Relaxed structures: SnGeSeTe

In SnGeSeTe, a fraction x of the Se atoms was replaced by S. Every composition used one cell of 12 atoms with 3 of these sites, and the atoms and the lattice relaxed.

SnGeSeTe (Cm), relaxed in PBEsol:
{"group": "Cm", "cell": {"a": 7.239, "b": 4.18, "c": 7.378, "beta": 109.13}, "sites": [["Ge", "2a", 0.0259, 0.5, 0.4941], ["Se", "2a", 0.2765, 0.5, 0.2451], ["Sn", "2a", 0.0366, 0, 0.0263], ["Te", "2a", 0.266, 0, 0.7134]]}

SnGeSTe (Cm), relaxed in PBEsol:
{"group": "Cm", "cell": {"a": 7.119, "b": 4.111, "c": 7.251, "beta": 109.14}, "sites": [["Ge", "2a", 0.0186, 0.5, 0.5136], ["S", "2a", 0.267, 0, 0.7594], ["Sn", "2a", 0.0009, 0, 0.9603], ["Te", "2a", 0.2764, 0.5, 0.2877]]}
